Relaxed structures: Hf3TiS8

Biaxial strain was applied to a sheet of Hf3TiS8 in its plane. Positive strain is tensile. Only the atoms relaxed in the strained cells.

A sheet of Hf3TiS8, relaxed in HSE06:
12
Lattice="0 3.5965 0 -12.4373 0 0 0 0 16.0368" pbc="T T F"
S -10.346 0 6.55
S -4.238 0 6.621
S -7.146 1.798 6.626
S -1.074 1.798 6.584
Ti -6.219 0 8.018
Hf 0 0 8.018
Hf -9.27 1.798 7.983
Hf -3.168 1.798 8.053
S -8.199 0 9.416
S -5.291 1.798 9.411
S -2.091 0 9.486
S -11.363 1.798 9.453

A sheet of Hf3TiS8, -3% biaxial strain in its plane, relaxed in HSE06:
12
Lattice="0 3.4886 0 -12.0642 0 0 0 0 16.0368" pbc="T T F"
S -10.039 0 6.501
S -1.044 1.744 6.537
S -4.109 0 6.576
S -6.929 1.744 6.583
Ti -6.032 0 8.018
Hf 0 0 8.018
Hf -8.992 1.744 7.983
Hf -3.072 1.744 8.054
S -7.955 0 9.461
S -2.026 0 9.535
S -11.02 1.744 9.5
S -5.136 1.744 9.454

A sheet of Hf3TiS8, -3% biaxial strain in its plane, relaxed in PBEsol:
12
Lattice="0 3.4412 0 -11.8929 0 0 0 0 16.0368" pbc="T T F"
S -9.896 0 6.493
S -1.027 1.721 6.522
S -4.045 0 6.556
S -6.835 1.721 6.571
Ti -5.946 0 8.018
Hf 0 0 8.018
Hf -8.864 1.721 7.989
Hf -3.029 1.721 8.048
S -7.848 0 9.481
S -1.997 0 9.544
S -10.866 1.721 9.515
S -5.058 1.721 9.466

A sheet of Hf3TiS8, -3% biaxial strain in its plane, relaxed in r2SCAN:
12
Lattice="0 3.4927 0 -12.0765 0 0 0 0 16.0368" pbc="T T F"
S -10.047 0 6.509
S -1.04 1.746 6.537
S -4.105 0 6.57
S -6.948 1.746 6.582
Ti -6.038 0 8.018
Hf 0 0 8.018
Hf -9.004 1.746 7.99
Hf -3.073 1.746 8.046
S -7.972 0 9.466
S -2.029 0 9.527
S -11.037 1.746 9.5
S -5.129 1.746 9.455

A sheet of Hf3TiS8, -1.5% biaxial strain in its plane, relaxed in HSE06:
12
Lattice="0 3.5425 0 -12.2507 0 0 0 0 16.0368" pbc="T T F"
S -10.192 0 6.526
S -4.173 0 6.598
S -7.037 1.771 6.604
S -1.059 1.771 6.56
Ti -6.125 0 8.018
Hf 0 0 8.018
Hf -9.131 1.771 7.983
Hf -3.12 1.771 8.054
S -8.077 0 9.439
S -5.214 1.771 9.432
S -2.058 0 9.511
S -11.192 1.771 9.477

A sheet of Hf3TiS8, -1.5% biaxial strain in its plane, relaxed in PBEsol:
12
Lattice="0 3.4944 0 -12.0768 0 0 0 0 16.0368" pbc="T T F"
S -10.048 0 6.517
S -1.042 1.747 6.545
S -4.108 0 6.579
S -6.942 1.747 6.592
Ti -6.038 0 8.018
Hf 0 0 8.018
Hf -9.001 1.747 7.989
Hf -3.076 1.747 8.048
S -5.135 1.747 9.445
S -7.969 0 9.458
S -2.029 0 9.52
S -11.035 1.747 9.491

A sheet of Hf3TiS8, -1.5% biaxial strain in its plane, relaxed in r2SCAN:
12
Lattice="0 3.5467 0 -12.2633 0 0 0 0 16.0368" pbc="T T F"
S -10.202 0 6.533
S -4.169 0 6.593
S -7.057 1.773 6.603
S -1.055 1.773 6.56
Ti -6.132 0 8.018
Hf 0 0 8.018
Hf -9.143 1.773 7.99
Hf -3.12 1.773 8.047
S -8.094 0 9.444
S -5.206 1.773 9.434
S -2.061 0 9.504
S -11.208 1.773 9.476

A sheet of Hf3TiS8, +1.5% biaxial strain in its plane, relaxed in HSE06:
12
Lattice="0 3.6504 0 -12.6239 0 0 0 0 16.0368" pbc="T T F"
S -10.5 0 6.576
S -4.302 0 6.644
S -7.256 1.825 6.648
S -1.089 1.825 6.608
Ti -6.312 0 8.018
Hf 0 0 8.018
Hf -9.408 1.825 7.984
Hf -3.216 1.825 8.053
S -8.322 0 9.393
S -11.535 1.825 9.429
S -5.368 1.825 9.388
S -2.124 0 9.461

A sheet of Hf3TiS8, +1.5% biaxial strain in its plane, relaxed in PBEsol:
12
Lattice="0 3.6008 0 -12.4446 0 0 0 0 16.0368" pbc="T T F"
S -10.352 0 6.565
S -4.234 0 6.627
S -7.157 1.8 6.636
S -1.072 1.8 6.595
Ti -6.222 0 8.018
Hf 0 0 8.018
Hf -9.275 1.8 7.987
Hf -3.169 1.8 8.05
S -8.211 0 9.41
S -11.373 1.8 9.442
S -5.287 1.8 9.401
S -2.092 0 9.471

A sheet of Hf3TiS8, +1.5% biaxial strain in its plane, relaxed in r2SCAN:
12
Lattice="0 3.6547 0 -12.6368 0 0 0 0 16.0368" pbc="T T F"
S -10.511 0 6.581
S -4.296 0 6.64
S -7.276 1.827 6.646
S -1.085 1.827 6.608
Ti -6.318 0 8.018
Hf 0 0 8.018
Hf -9.422 1.827 7.989
Hf -3.215 1.827 8.048
S -8.341 0 9.397
S -11.552 1.827 9.429
S -5.361 1.827 9.39
S -2.126 0 9.456

A sheet of Hf3TiS8, +3% biaxial strain in its plane, relaxed in HSE06:
12
Lattice="0 3.7044 0 -12.8104 0 0 0 0 16.0368" pbc="T T F"
S -10.654 0 6.602
S -1.103 1.852 6.633
S -4.366 0 6.668
S -7.366 1.852 6.671
Ti -6.405 0 8.018
Hf 0 0 8.018
Hf -9.547 1.852 7.984
Hf -3.263 1.852 8.053
S -8.444 0 9.369
S -2.157 0 9.435
S -11.707 1.852 9.404
S -5.445 1.852 9.365

A sheet of Hf3TiS8, +3% biaxial strain in its plane, relaxed in PBEsol:
12
Lattice="0 3.654 0 -12.6285 0 0 0 0 16.0368" pbc="T T F"
S -10.504 0 6.591
S -1.086 1.827 6.62
S -4.297 0 6.651
S -7.266 1.827 6.659
Ti -6.314 0 8.018
Hf 0 0 8.018
Hf -9.413 1.827 7.987
Hf -3.216 1.827 8.05
S -8.332 0 9.385
S -2.124 0 9.446
S -11.542 1.827 9.417
S -5.363 1.827 9.378

A sheet of Hf3TiS8, +3% biaxial strain in its plane, relaxed in r2SCAN:
12
Lattice="0 3.7088 0 -12.8235 0 0 0 0 16.0368" pbc="T T F"
S -10.666 0 6.606
S -1.099 1.854 6.633
S -4.359 0 6.664
S -7.387 1.854 6.669
Ti -6.412 0 8.018
Hf 0 0 8.018
Hf -9.562 1.854 7.989
Hf -3.262 1.854 8.048
S -8.464 0 9.373
S -2.158 0 9.431
S -11.724 1.854 9.404
S -5.437 1.854 9.368
